Crystal record: CdCuS2 (P3m1)

CdCuS2 was built from CdZnS2 (P3m1; itself made from ZnS by substitution) by replacing Zn by Cu.

How was it computed?
The geometry is from PBEsol (VASP, 500 eV cutoff) under symmetry constraints. Values from the machine-learned potential PET-OMat-S follow a separate relaxation.

Computing times, on virtual CPUs of a shared server
Method | k-points | One run
PBEsol (VASP) | 11×11×6 | 2.4 min on 1 CPU
r2SCAN (VASP) | 11×11×6 | 9.6 min on 2 CPUs
PET-OMat-S | n/a | under 1 s on 1 CPU
One run is the wall time to compute the 4-atom cell from scratch, at fixed geometry with those k-points, plus any analysis of its bands, orbitals and charges, which differs between methods.

The density of states is a broadened average over interpolated bands, and can be 20% or more from the value at the Fermi level itself. The formation energy's elemental references include the S8 molecule. The Fermi velocity is from interpolated bands, which at times puts it 10 to 20% too low.

Where are the atoms?
data_CdCuS2
_symmetry_space_group_name_H-M 'P3m1'
_symmetry_Int_Tables_number 156
_cell_length_a 3.805
_cell_length_b 3.805
_cell_length_c 6.52
_cell_angle_alpha 90
_cell_angle_beta 90
_cell_angle_gamma 120
loop_
_atom_site_label
_atom_site_fract_x
_atom_site_fract_y
_atom_site_fract_z
S1 0.3333 0.6667 0.3395
S2 0.6667 0.3333 0.8981
Cu1 0.3333 0.6667 0.9951
Cd1 0.6667 0.3333 0.5172

What does the calculation predict?
Property | PBEsol | PET-OMat-S
Formation energy (eV/atom) | −0.322 | −0.321
Volume per atom (Å³) | 20.44 | 21.54
Bulk modulus (GPa) | n/a | 62
Density of states at E_F (states/eV per atom) | 0.54 | n/a
Shear modulus (GPa) | n/a | 14
Debye temperature from elasticity (K) | n/a | 213
Highest phonon at Γ (cm⁻¹) | 319 | 305
Mean Fermi velocity (10⁵ m/s) | 3.6 | n/a

It has no band gap in PBEsol, and the states at the Fermi level are mainly S p and Cu d.

What is known of its stability?
At 0 K, PBEsol finds no imaginary vibration at the zone centre.